Computed properties of Al2IClBr4 (P1)

This crystal was built from InClBr2 (Cm) by replacing 50% of the Cl by I in an ordered pattern, then replacing In by Al.

Our DFT code relaxed the cell in r2SCAN+D3(BJ), with our DFT code's soft PAW datasets, plane waves to 500 eV, Gaussian smearing of 0.02 eV. That geometry also served for G0W0@PBE (VASP).

Computing times, on virtual CPUs of a shared AMD EPYC server
Method | k-points | One run
r2SCAN+D3(BJ) (our DFT code) | 5×5×4 | 74 s on 1 CPU
r2SCAN+rVV10 (VASP) | 5×5×4 | not given
TASK (GPAW) | 5×5×4 | not given
r2SCANh+SOC (our DFT code) | 3×3×2 | 3.3 min on 2 CPUs
HSE06+D3(BJ) (our DFT code) | 3×3×3 | 64 s on 1 CPU
G0W0@PBE (VASP) | 4×4×3 | not given
evGW0@PBEsol (VASP) | 2×2×2 | not given
G0W0+BSE (VASP) | 5×4×4 | not given
One run is the wall time to compute the 8-atom cell from scratch, at fixed geometry with those k-points, plus any analysis of its bands, orbitals and charges, which differs between methods. Semilocal runs correct the energies, forces and stresses of HSE06+D3(BJ) (our DFT code) for a coarse k-mesh, and a single run's time leaves them out. The time of a method with +BSE in its name includes its semilocal bands and screening, but not the run whose gap it borrows.

The G0W0@PBE k-mesh misses a band edge, which was reached by a step of 0.10 eV along the r2SCAN+D3(BJ) bands. Spin-orbit coupling is left out of the properties listed below, though the crystal holds I. The formation energy's elemental references include the Br2 molecule and the I2 molecule.

data_Al2IClBr4
_symmetry_space_group_name_H-M 'P1'
_symmetry_Int_Tables_number 1
_cell_length_a 6.271
_cell_length_b 6.4
_cell_length_c 6.729
_cell_angle_alpha 72.49
_cell_angle_beta 80.98
_cell_angle_gamma 61.3
loop_
_atom_site_label
_atom_site_fract_x
_atom_site_fract_y
_atom_site_fract_z
I1 0.6524 0.4223 0.25
Cl1 0.36 0.0733 0.194
Br1 0.9924 0.7901 0.2204
Br2 0.005 0.2103 0.7703
Br3 0.3551 0.5684 0.779
Br4 0.645 0.9288 0.7668
Al1 0.329 0.8412 0.9965
Al2 0.6611 0.1635 0.995

Band gap (eV): r2SCAN+D3(BJ) gives 3.65, G0W0@PBE gives 5.09
Formation energy (eV/atom): r2SCAN+D3(BJ) gives −1.426
Volume per atom (Å³): r2SCAN+D3(BJ) gives 28.24

In r2SCAN+D3(BJ) the gap is indirect; the valence edge is mainly I p and Br p; the conduction edge is mainly Al s and Br p. The self-consistent evGW0@PBEsol in the program VASP gives a band gap of 5.34 eV. Excitons were added by the Bethe-Salpeter equation (G0W0+BSE, in VASP), on r2SCAN bands moved rigidly to the gap of G0W0@PBE. In tests, such excitons' binding energies lay 10 to 90% above those of published calculations. The ions are held still. In a polar crystal their screening weakens the real binding, at times severalfold if it is well under 1 eV. The equation's k-mesh and limited bands can put its refractive index 5% off, or 10% near the absorption edge. Too narrow a borrowed gap puts the excitons too low by as much, and an index too high. In G0W0+BSE, the lowest direct exciton's binding energy is 1.12 eV and the mean refractive index at 589 nm is 2.00. The binding energy counts from the smallest direct gap, and that exciton is dark or weak.

At 0 K, r2SCAN+D3(BJ) finds no imaginary vibration at the zone centre.